Zn2P2Se5S (P1)

Zn2P2Se5S was derived from ZnPS3 (R-3) by replacing 83.3% of the S by Se in an ordered pattern.

HSE06+D3: hybrid DFT (VASP), gave the structure
r2SCAN+D3(BJ): meta-GGA DFT (our DFT code), relaxed for itself

Computing times, on virtual CPUs of a shared AMD EPYC server
Method | k-points | One run
HSE06+D3 (VASP) | 2×2×2 | not given
r2SCAN+D3(BJ) (our DFT code) | 5×5×5 | 4.2 min on 2 CPUs
DD-RSH-CAM (VASP) | 3×3×3 | not given
G0W0@r2SCAN (VASP) | 3×3×3 | not given
evGW0@PBEsol (VASP) | 2×2×2 | not given
One run is the wall time to compute the 10-atom cell from scratch, at fixed geometry with those k-points, plus any analysis of its bands, orbitals and charges, which differs between methods. One run of DD-RSH-CAM (VASP) leaves out the run for its permittivity. Semilocal runs correct the energies, forces and stresses of HSE06+D3 (VASP) for a coarse k-mesh, and a single run's time leaves them out.

The formation energy's elemental references include orthorhombic P and the S8 molecule. HSE06+D3 (VASP): In tests on layered crystals, this functional mostly had a layer's own lattice within 1%, but put the layers 2 to 3% too far apart. The HSE06+D3 k-mesh is coarse, which can put its gap about 0.1 eV off.

{"space_group": "P1 (No. 1)", "abc_angstrom": [6.194, 6.231, 7.641], "angles": [90.26, 113.48, 119.76], "sites": [["P", "1a", 0.1146, 0.5528, 0.661], ["P", "1a", 0.8937, 0.4463, 0.3365], ["Se", "1a", 0.1742, 0.7573, 0.2523], ["Se", "1a", 0.8326, 0.2474, 0.7498], ["Se", "1a", 0.8411, 0.0823, 0.2524], ["Se", "1a", 0.1624, 0.9143, 0.7498], ["Se", "1a", 0.499, 0.4176, 0.2557], ["S", "1a", 0.4788, 0.5784, 0.7335], ["Zn", "1a", 0.6657, 0.833, 0.5011], ["Zn", "1a", 0.3378, 0.1705, 0.5078]]}

At 0 K, HSE06+D3 finds no imaginary vibration at the zone centre.

Band gap (eV): HSE06+D3 gives 2.43, r2SCAN+D3(BJ) gives 1.81
Formation energy (eV/atom): r2SCAN+D3(BJ) gives −0.414
Volume per atom (Å³): HSE06+D3 gives 22.71, r2SCAN+D3(BJ) gives 22.17
Harmonic-mean electron mass (m_e): r2SCAN+D3(BJ) gives 0.215

In HSE06+D3 the gap is indirect. The self-consistent evGW0@PBEsol in the program VASP gives a band gap of 2.52 eV. rVV10 in our DFT code disagrees on the band gap, giving 0.97 eV.